Orthorhombic Co2Pt2Ni3 from first principles

The starting structure is a calculated one from the Alexandria database (agm005552094).

Method
The geometry is from r2SCAN (VASP, 500 eV cutoff) under symmetry constraints. Single-point runs followed with r2SCAN-L (VASP). Values from PBEsol (VASP) and the machine-learned potential MACE-MPA-0 follow a separate relaxation.

Computing times, on virtual CPUs of a shared Intel Xeon server
Method | k-points | One run
r2SCAN (VASP) | 16×11×11 | not given
r2SCAN (GPAW) | 16×11×11 | 87 min on 8 CPUs
PBEsol (VASP) | 16×11×11 | not given
r2SCAN-L (VASP) | 16×11×11 | not given
MACE-MPA-0 | n/a | under 1 s on 1 CPU
PBEsol+DMFT (w2dynamics) | 14×10×10 | not given
One run is the wall time to compute the 7-atom cell from scratch, at fixed geometry with those k-points, plus any analysis of its bands, orbitals and charges, which differs between methods. DMFT's k-points and times are for primitive cells, which can have fewer atoms, and one run covers its bands and all the iterations of its loop.

r2SCAN tends to overstate a metal's moments. r2SCAN-L is an orbital-free form of r2SCAN, which takes the density's Laplacian in place of the kinetic energy density. The density of states is a broadened average over interpolated bands, and can be 20% or more from the value at the Fermi level itself. The spins were started parallel, and another order may lie lower.

Structure
The crystal is orthorhombic (Cmmm). Its primitive cell in extended XYZ format, in Å:
7
Lattice="0 0 -2.609 -3.8494 0 0 -1.9247 8.6069 0" pbc="T T T"
Co -3.849 3.668 0
Co -1.925 4.939 0
Ni -1.925 0 -1.304
Ni -3.849 1.185 0
Ni -1.925 7.422 0
Pt -3.849 6.081 -1.304
Pt -1.925 2.526 -1.304

Properties
Formation energy (eV/atom): r2SCAN gives −0.045, PBEsol gives 0.008, MACE-MPA-0 gives −0.006
Spin moment per atom (μB): r2SCAN gives 1.01, PBEsol gives 0.89, r2SCAN-L gives 0.94
Volume per atom (Å³): r2SCAN gives 12.35, PBEsol gives 12.00, MACE-MPA-0 gives 12.55
Bulk modulus (GPa): MACE-MPA-0 gives 216
Density of states at E_F (states/eV per atom): r2SCAN gives 0.71, PBEsol gives 1.26, r2SCAN-L gives 1.00

It has no band gap in r2SCAN, and the states at the Fermi level are mainly Ni d and Co d. Dynamical mean-field theory (PBEsol+DMFT in w2dynamics; U = 7.3 eV and J = 0.88 eV on Co d; U = 8.5 eV and J = 0.93 eV on Ni d) describes the paramagnet at 600 K. Such results depend on U and J. The paramagnet is a metal whose quasiparticles are damped, so its mass enhancement is rough. It has a mass enhancement of 2.6 and unscreened d moments of up to 1.2 μB.

Stability
At 0 K, MACE-MPA-0 finds no imaginary vibration in a supercell of 56 atoms.